Relaxed structures: PbSiC2

In PbSiC2, every Pb atom was replaced by Ge or Sn. Each began in the structure of PbSiC2, and the atoms and the lattice relaxed within its symmetry.

SnSiC2 (R3m), held on the lattice of PbSiC2, relaxed in PBEsol (VASP):
{"group": "R3m", "cell": {"a": 3.388, "c": 16.873}, "sites": [["C", "3a", 0, 0, 0.5087], ["C", "3a", 0, 0, 0.9895], ["Si", "3a", 0, 0, 0.8774], ["Sn", "3a", 0, 0, 0.3744]]}
